Relaxed structures: AgAlS2

In AgAlS2, one Ag atom in 8 was replaced by Be, Er or Lu. All runs used one cell of 32 atoms, in which the atoms and the lattice relaxed.

Er substituting for Ag in AgAlS2 (I-42d), 1 in 8, spin-polarized, relaxed in PBEsol:
{"group": "I-4", "cell": {"a": 8.072, "c": 20.819}, "sites": [["Ag", "2a", 0, 0, 0], ["Ag", "2c", 0, 0.5, 0.25], ["Ag", "2d", 0, 0.5, 0.75], ["Ag", "8g", 0.2457, 0.2479, 0.3769], ["Al", "4e", 0, 0, 0.2505], ["Al", "4f", 0, 0.5, 0.0037], ["Al", "8g", 0.2435, 0.2458, 0.1282], ["Er", "2b", 0, 0, 0.5], ["S", "8g", 0.0129, 0.7696, 0.8117], ["S", "8g", 0.018, 0.2662, 0.0633], ["S", "8g", 0.0195, 0.7687, 0.3126], ["S", "8g", 0.024, 0.2823, 0.5657]]}

Lu substituting for Ag in AgAlS2 (I-42d), 1 in 8, spin-polarized, relaxed in PBEsol:
{"group": "I-4", "cell": {"a": 8.024, "c": 20.917}, "sites": [["Ag", "2a", 0, 0, 0], ["Ag", "2c", 0, 0.5, 0.25], ["Ag", "2d", 0, 0.5, 0.75], ["Ag", "8g", 0.2413, 0.2453, 0.378], ["Al", "4e", 0, 0, 0.2476], ["Al", "4f", 0, 0.5, 0.0054], ["Al", "8g", 0.247, 0.2506, 0.1281], ["Lu", "2b", 0, 0, 0.5], ["S", "8g", 0.0125, 0.7668, 0.8138], ["S", "8g", 0.0179, 0.7701, 0.3108], ["S", "8g", 0.0196, 0.2653, 0.0641], ["S", "8g", 0.0243, 0.2751, 0.5624]]}
